Crystal record: ScNbFe4 (P-6m2)

The starting structure is that of HfFe2 (P6_3/mmc), with Hf replaced by equal parts of Sc and Nb in one ordered arrangement.

How was it computed?
VASP relaxed the cell in PBE, with PBE PAW potentials (Sc_sv, Fe, Nb_sv), a 450 eV cutoff, Gaussian smearing of 0.1 eV. That geometry also served for r2SCAN (VASP). A copy was also relaxed with the machine-learned potential PET-OMat-S.

Computing times, on virtual CPUs of a shared server
Method | k-points | One run
PBE (VASP) | 8×8×4 | 3.5 min on 8 CPUs
r2SCAN (VASP) | 8×8×4 | 7.6 min on 8 CPUs
PET-OMat-S | n/a | under 1 s on 1 CPU
One run is the wall time to compute the 12-atom cell from scratch, at fixed geometry with those k-points, plus any analysis of its bands, orbitals and charges, which differs between methods.

The density of states is a broadened average over interpolated bands, and can be 20% or more from the value at the Fermi level itself. The spins were started parallel, and another order may lie lower.

Where are the atoms?
{"space_group": "P-6m2 (No. 187)", "abc_angstrom": [4.876, 4.876, 7.925], "angles": [90, 90, 120], "sites": [["Sc", "2g", 0, 0, 0.1883], ["Fe", "3j", 0.0045, 0.5023, 0], ["Fe", "3k", 0.3302, 0.1651, 0.5], ["Fe", "2i", 0.6667, 0.3333, 0.2515], ["Nb", "2h", 0.3333, 0.6667, 0.3131]]}

What does the calculation predict?
Formation energy (eV/atom): PBE gives −0.193, PET-OMat-S gives −0.187
Spin moment per atom (μB): PBE gives 0.97, r2SCAN gives 1.21
Volume per atom (Å³): PBE gives 13.60, PET-OMat-S gives 13.59
Bulk modulus (GPa): PET-OMat-S gives 117
Density of states within 0.4 eV of E_F (states/eV per atom): PBE gives 1.03, r2SCAN gives 0.60

It has no band gap in PBE, and the states at the Fermi level are mainly Fe d.

What has been measured?
The measured saturation moment per atom is 0.1433 μB at 4 K (El Bidaoui et al., 2024; on samples of about this composition whose sites are disordered; it includes the orbital moment), while PBE gives 0.97 μB.

What is known of its stability?
At 0 K, PET-OMat-S finds no imaginary vibration in a supercell of 48 atoms.